Relaxed structures: SnSi5Ge6

Shear strain was applied to SnSi5Ge6 between [010] and [100]. The strain is the decrease of the right angle between them, in hundredths of a radian. Indices refer to the conventional cell of the ordered crystal (Pm). On the cubic axes of the simpler crystal in which Si and Sn aren't told apart, [010] is of the type <110> and [100] is of the type <211>. Only the atoms relaxed in the strained cells.

SnSi5Ge6 (Pm), relaxed in PBE (VASP):
{"group": "Pm", "cell": {"a": 6.973, "b": 4.028, "c": 9.864, "beta": 90.01}, "sites": [["Ge", "1a", 0.0178, 0, 0.7541], ["Ge", "1a", 0.3298, 0, 0.0884], ["Ge", "1a", 0.6675, 0, 0.3983], ["Ge", "1b", 0.1675, 0.5, 0.4185], ["Ge", "1b", 0.4808, 0.5, 0.7637], ["Ge", "1b", 0.8361, 0.5, 0.0778], ["Si", "1a", 0.0034, 0, 0.999], ["Si", "1a", 0.3303, 0, 0.3336], ["Si", "1b", 0.1669, 0.5, 0.668], ["Si", "1b", 0.4959, 0.5, 0.0082], ["Si", "1b", 0.8378, 0.5, 0.325], ["Sn", "1a", 0.6662, 0, 0.6656]]}

SnSi5Ge6 (Pm), relaxed in r2SCAN (GPAW):
{"group": "Pm", "cell": {"a": 6.916, "b": 3.994, "c": 9.781, "beta": 90.02}, "sites": [["Ge", "1a", 0.017, 0, 0.7539], ["Ge", "1a", 0.33, 0, 0.0882], ["Ge", "1a", 0.6674, 0, 0.3994], ["Ge", "1b", 0.1673, 0.5, 0.4183], ["Ge", "1b", 0.482, 0.5, 0.7628], ["Ge", "1b", 0.8357, 0.5, 0.078], ["Si", "1a", 0.0032, 0, 0.9991], ["Si", "1a", 0.3305, 0, 0.3337], ["Si", "1b", 0.1669, 0.5, 0.6679], ["Si", "1b", 0.496, 0.5, 0.0077], ["Si", "1b", 0.8374, 0.5, 0.3254], ["Sn", "1a", 0.6665, 0, 0.6657]]}

SnSi5Ge6 (Pm), +1.8% shear strain between [010] and [100], relaxed in PBE (VASP):
12
Lattice="0.0627 6.9758 -0.0003 4.0274 0.0363 0 0 -0.0015 -9.8613" pbc="T T T"
Si 2.04 3.476 -9.781
Ge 2.07 5.849 -9.095
Ge 0.026 2.299 -8.99
Si 2.065 5.861 -6.657
Si 4.045 2.34 -6.572
Ge 0.051 4.655 -5.934
Ge 2.031 1.185 -5.735
Si 2.027 1.182 -3.274
Sn 4.048 4.684 -3.298
Ge 0.014 0.123 -2.425
Ge 2.038 3.371 -2.331
Si 4.022 0.06 -0.01

SnSi5Ge6 (Pm), +3.6% shear strain between [010] and [100], relaxed in PBE (VASP):
12
Lattice="0.1254 6.9758 -0.0003 4.0274 0.0726 0 0 -0.0015 -9.8613" pbc="T T T"
Si 2.067 3.494 -9.78
Ge 2.126 5.867 -9.095
Ge 0.052 2.299 -8.99
Si 2.118 5.88 -6.657
Si 4.064 2.376 -6.572
Ge 0.102 4.655 -5.934
Ge 2.047 1.203 -5.734
Si 2.038 1.2 -3.274
Sn 4.069 4.721 -3.299
Ge 0.027 0.123 -2.425
Ge 2.063 3.39 -2.33
Si 4.018 0.097 -0.01

SnSi5Ge6 (Pm), +5.4% shear strain between [010] and [100], relaxed in PBE (VASP):
12
Lattice="0.1881 6.9758 -0.0003 4.0274 0.1089 0 -0.0001 -0.0015 -9.8613" pbc="T T T"
Si 2.093 3.514 -9.78
Ge 2.182 5.885 -9.094
Ge 0.078 2.299 -8.99
Si 2.169 5.898 -6.657
Si 4.081 2.412 -6.572
Ge 0.153 4.654 -5.935
Ge 2.064 1.22 -5.734
Si 2.049 1.218 -3.274
Sn 4.093 4.758 -3.299
Ge 0.039 0.122 -2.425
Ge 2.091 3.407 -2.329
Si 4.013 0.134 -0.01

SnSi5Ge6 (Pm), +5.4% shear strain between [010] and [100], relaxed in r2SCAN (GPAW):
12
Lattice="0.1866 6.9168 -0.0036 3.9954 0.1079 -0.0001 -0.0001 0.0031 -9.7754" pbc="T T T"
Si 2.076 3.489 -9.701
Ge 2.165 5.837 -9.016
Ge 0.077 2.285 -8.915
Si 2.149 5.849 -6.598
Si 4.048 2.396 -6.515
Ge 0.148 4.617 -5.874
Ge 2.046 1.212 -5.687
Sn 4.068 4.72 -3.27
Si 2.03 1.21 -3.247
Ge 0.035 0.117 -2.406
Ge 2.081 3.388 -2.32
Si 3.981 0.131 -0.009
